MgCu4S5 (R3m)

This crystal was built from MgZn4S5 (R3m; itself made from ZnS by substitution) by replacing Zn by Cu.

Structure relaxed by PBE in the program VASP. Relaxed separately: the machine-learned potential MACE-MPA-0.

Computing times, on virtual CPUs of a shared server
Method | k-points | One run
PBE (VASP) | 10×10×10 | 3.5 min on 6 CPUs
MACE-MPA-0 | n/a | under 1 s on 1 CPU
One run is the wall time to compute the 10-atom cell from scratch, at fixed geometry with those k-points, plus any analysis of its bands, orbitals and charges, which differs between methods.

The density of states is a broadened average over interpolated bands, and can be 20% or more from the value at the Fermi level itself. The formation energy's elemental references include the S8 molecule.

The crystal is trigonal (R3m). Its primitive cell in fractional coordinates:
a, b, c = 3.735, 3.735, 15.704 Å; α, β, γ = 96.83°, 96.83°, 60°
Mg 0.4677 0.4677 0.4032
S 0.3162 0.3162 0.9487
S 0.9185 0.9185 0.7555
S 0.5208 0.5208 0.5625
S 0.7795 0.7795 0.3384
S 0.0474 0.0474 0.1422
Cu 0.2674 0.2674 0.8023
Cu 0.8694 0.8694 0.6081
Cu 0.7305 0.7305 0.1916
Cu 0.9992 0.9992 0.9977

At 0 K, MACE-MPA-0 finds no imaginary vibration in a supercell of 40 atoms.

Formation energy (eV/atom): PBE gives −0.380, MACE-MPA-0 gives −0.386
Volume per atom (Å³): PBE gives 18.79, MACE-MPA-0 gives 18.98
Bulk modulus (GPa): MACE-MPA-0 gives 67
Density of states at E_F (states/eV per atom): PBE gives 0.80

It has no band gap in PBE, and the states at the Fermi level are mainly Cu d and S p.